WMoO6 (R3m)

The starting structure is a calculated one from the Alexandria database (agm003260921).

Method
The geometry is from HSE06 (our DFT code, 420 eV cutoff) under symmetry constraints. Single-point runs followed with MS2 (GPAW). Values from r2SCAN (our DFT code) and the machine-learned potential PET-MAD-S 1.6 follow a separate relaxation.

Computing times, on virtual CPUs of a shared AMD EPYC server
Method | k-points | One run
HSE06 (our DFT code) | 6×6×6 | 60 s on 2 CPUs
r2SCAN (our DFT code) | 6×6×6 | 29 s on 1 CPU
MS2 (GPAW) | 6×6×6 | not given
mBEEF (VASP) | 6×6×6 | not given
ωB97X (VASP) | 3×3×3 | not given
PET-MAD-S 1.6 | n/a | under 1 s on 1 CPU
One run is the wall time to compute the 8-atom cell from scratch, at fixed geometry with those k-points, plus any analysis of its bands, orbitals and charges, which differs between methods. Semilocal runs correct the energies, forces and stresses of ωB97X (VASP) for a coarse k-mesh, and a single run's time leaves them out.

Spin-orbit coupling is left out of the properties listed below, though the crystal holds W.

Structure
data_WMoO6
_symmetry_space_group_name_H-M 'R3m'
_symmetry_Int_Tables_number 160
_cell_length_a 5.385
_cell_length_b 5.385
_cell_length_c 13.353
_cell_angle_alpha 90
_cell_angle_beta 90
_cell_angle_gamma 120
loop_
_atom_site_label
_atom_site_fract_x
_atom_site_fract_y
_atom_site_fract_z
O1 0.0015 0.5007 0.2674
O2 0.1671 0.3341 0.1012
Mo1 0 0 0.495
W1 0 0 0.9955

Mo has 6 O at 1.75 to 2.09 Å; W has 6 O at 1.76 to 2.10 Å.

Stability
At 0 K, HSE06 finds no imaginary vibration at the zone centre, though PBEsol in our DFT code finds it unstable, with imaginary vibration at the zone centre (down to 25i cm⁻¹).

Properties
Property | HSE06 | r2SCAN | PET-MAD-S 1.6 | MS2
Band gap (eV) | 3.45 | 2.35 | n/a | 2.38
Formation energy (eV/atom) | −1.980 | −2.169 | n/a | n/a
Volume per atom (Å³) | 13.97 | 14.08 | 14.15 | n/a
Harmonic-mean electron mass (m_e) | n/a | 0.878 | n/a | 0.914
Highest TO phonon at Γ (cm⁻¹) | 1092 | 1061 | 1032 | n/a

In HSE06 the gap is nearly direct. ωB97X typically makes a semiconductor's gap 4.2 eV too wide. The hybrid ωB97X in the program VASP disagrees on the band gap, giving 8.77 eV.